Relaxed structures: Zr2Al

In Zr2Al, a fraction x of the Zr atoms was replaced by Hf. Every composition used one cell of 6 atoms with 4 of these sites, and the atoms and the lattice relaxed.

Zr2Al (P63/mmc), relaxed in r2SCAN (our DFT code):
{"group": "P6_3/mmc", "cell": {"a": 4.899, "c": 5.937}, "sites": [["Al", "2d", "1/3", "2/3", 0.75], ["Zr", "2a", 0, 0, 0], ["Zr", "2c", "1/3", "2/3", 0.25]]}

Zr2Al (P63/mmc), relaxed in LDA (GPAW):
{"group": "P6_3/mmc", "cell": {"a": 4.818, "c": 5.794}, "sites": [["Al", "2d", "1/3", "2/3", 0.75], ["Zr", "2a", 0, 0, 0], ["Zr", "2c", "1/3", "2/3", 0.25]]}

Zr2Al (P63/mmc), relaxed in r2SCAN-L (VASP):
{"group": "P6_3/mmc", "cell": {"a": 4.892, "c": 5.932}, "sites": [["Al", "2d", "1/3", "2/3", 0.75], ["Zr", "2a", 0, 0, 0], ["Zr", "2c", "1/3", "2/3", 0.25]]}

Zr2Al (P63/mmc), relaxed in revTPSS (VASP):
{"group": "P6_3/mmc", "cell": {"a": 4.873, "c": 5.89}, "sites": [["Al", "2d", "1/3", "2/3", 0.75], ["Zr", "2a", 0, 0, 0], ["Zr", "2c", "1/3", "2/3", 0.25]]}

Zr2Al (P63/mmc), relaxed in HSE06 (our DFT code):
{"group": "P6_3/mmc", "cell": {"a": 4.882, "c": 5.955}, "sites": [["Al", "2d", "1/3", "2/3", 0.75], ["Zr", "2a", 0, 0, 0], ["Zr", "2c", "1/3", "2/3", 0.25]]}

Zr2Al (P63/mmc), relaxed in rev-vdW-DF2 (CP2K):
{"group": "P6_3/mmc", "cell": {"a": 4.916, "c": 5.907}, "sites": [["Al", "2d", "1/3", "2/3", 0.75], ["Zr", "2a", 0, 0, 0], ["Zr", "2c", "1/3", "2/3", 0.25]]}

HfZr3Al2 (P-3m1), relaxed in PBEsol (our DFT code):
{"group": "P-3m1", "cell": {"a": 4.841, "c": 5.854}, "sites": [["Al", "2d", "1/3", "2/3", 0.7509], ["Hf", "1a", 0, 0, 0], ["Zr", "1b", 0, 0, 0.5], ["Zr", "2d", "1/3", "2/3", 0.2484]]}

HfZr3Al2 (P-3m1), relaxed in LDA (GPAW):
{"group": "P-3m1", "cell": {"a": 4.8, "c": 5.788}, "sites": [["Al", "2d", "1/3", "2/3", 0.7508], ["Hf", "1a", 0, 0, 0], ["Zr", "1b", 0, 0, 0.5], ["Zr", "2d", "1/3", "2/3", 0.2483]]}

HfZr3Al2 (P-3m1), relaxed in HSE06 (our DFT code):
{"group": "P-3m1", "cell": {"a": 4.865, "c": 5.959}, "sites": [["Al", "2d", "1/3", "2/3", 0.751], ["Hf", "1a", 0, 0, 0], ["Zr", "1b", 0, 0, 0.5], ["Zr", "2d", "1/3", "2/3", 0.2486]]}

HfZrAl (P63/mmc), relaxed in PBEsol (our DFT code):
{"group": "P6_3/mmc", "cell": {"a": 4.823, "c": 5.849}, "sites": [["Al", "2d", "1/3", "2/3", 0.75], ["Hf", "2c", "1/3", "2/3", 0.25], ["Zr", "2a", 0, 0, 0]]}

HfZrAl (P63/mmc), relaxed in LDA (GPAW):
{"group": "P6_3/mmc", "cell": {"a": 4.783, "c": 5.782}, "sites": [["Al", "2d", "1/3", "2/3", 0.75], ["Hf", "2c", "1/3", "2/3", 0.25], ["Zr", "2a", 0, 0, 0]]}

HfZrAl (P63/mmc), relaxed in r2SCAN-L (VASP):
{"group": "P6_3/mmc", "cell": {"a": 4.849, "c": 5.914}, "sites": [["Al", "2d", "1/3", "2/3", 0.75], ["Hf", "2c", "1/3", "2/3", 0.25], ["Zr", "2a", 0, 0, 0]]}

HfZrAl (P63/mmc), relaxed in revTPSS (VASP):
{"group": "P6_3/mmc", "cell": {"a": 4.829, "c": 5.872}, "sites": [["Al", "2d", "1/3", "2/3", 0.75], ["Hf", "2c", "1/3", "2/3", 0.25], ["Zr", "2a", 0, 0, 0]]}

HfZrAl (P63/mmc), relaxed in HSE06 (our DFT code):
{"group": "P6_3/mmc", "cell": {"a": 4.853, "c": 5.948}, "sites": [["Al", "2d", "1/3", "2/3", 0.75], ["Hf", "2c", "1/3", "2/3", 0.25], ["Zr", "2a", 0, 0, 0]]}

HfZrAl (P63/mmc), relaxed in rev-vdW-DF2 (CP2K):
{"group": "P6_3/mmc", "cell": {"a": 4.877, "c": 5.887}, "sites": [["Al", "2d", "1/3", "2/3", 0.75], ["Hf", "2c", "1/3", "2/3", 0.25], ["Zr", "2a", 0, 0, 0]]}

Hf3ZrAl2 (P-3m1), relaxed in PBEsol (our DFT code):
{"group": "P-3m1", "cell": {"a": 4.805, "c": 5.842}, "sites": [["Al", "2d", "1/3", "2/3", 0.7509], ["Hf", "1a", 0, 0, 0], ["Hf", "2d", "1/3", "2/3", 0.2484], ["Zr", "1b", 0, 0, 0.5]]}

Hf3ZrAl2 (P-3m1), relaxed in LDA (GPAW):
{"group": "P-3m1", "cell": {"a": 4.765, "c": 5.776}, "sites": [["Al", "2d", "1/3", "2/3", 0.7508], ["Hf", "1a", 0, 0, 0], ["Hf", "2d", "1/3", "2/3", 0.2484], ["Zr", "1b", 0, 0, 0.5]]}

Hf3ZrAl2 (P-3m1), relaxed in HSE06 (our DFT code):
{"group": "P-3m1", "cell": {"a": 4.836, "c": 5.954}, "sites": [["Al", "2d", "1/3", "2/3", 0.751], ["Hf", "1a", 0, 0, 0], ["Hf", "2d", "1/3", "2/3", 0.2487], ["Zr", "1b", 0, 0, 0.5]]}

Hf2Al (P63/mmc), relaxed in PBEsol (our DFT code):
{"group": "P6_3/mmc", "cell": {"a": 4.789, "c": 5.829}, "sites": [["Al", "2d", "1/3", "2/3", 0.75], ["Hf", "2a", 0, 0, 0], ["Hf", "2c", "1/3", "2/3", 0.25]]}

Hf2Al (P63/mmc), relaxed in LDA (GPAW):
{"group": "P6_3/mmc", "cell": {"a": 4.75, "c": 5.766}, "sites": [["Al", "2d", "1/3", "2/3", 0.75], ["Hf", "2a", 0, 0, 0], ["Hf", "2c", "1/3", "2/3", 0.25]]}

Hf2Al (P63/mmc), relaxed in r2SCAN-L (VASP):
{"group": "P6_3/mmc", "cell": {"a": 4.81, "c": 5.886}, "sites": [["Al", "2d", "1/3", "2/3", 0.75], ["Hf", "2a", 0, 0, 0], ["Hf", "2c", "1/3", "2/3", 0.25]]}

Hf2Al (P63/mmc), relaxed in revTPSS (VASP):
{"group": "P6_3/mmc", "cell": {"a": 4.79, "c": 5.836}, "sites": [["Al", "2d", "1/3", "2/3", 0.75], ["Hf", "2a", 0, 0, 0], ["Hf", "2c", "1/3", "2/3", 0.25]]}

Hf2Al (P63/mmc), relaxed in HSE06 (our DFT code):
{"group": "P6_3/mmc", "cell": {"a": 4.822, "c": 5.944}, "sites": [["Al", "2d", "1/3", "2/3", 0.75], ["Hf", "2a", 0, 0, 0], ["Hf", "2c", "1/3", "2/3", 0.25]]}
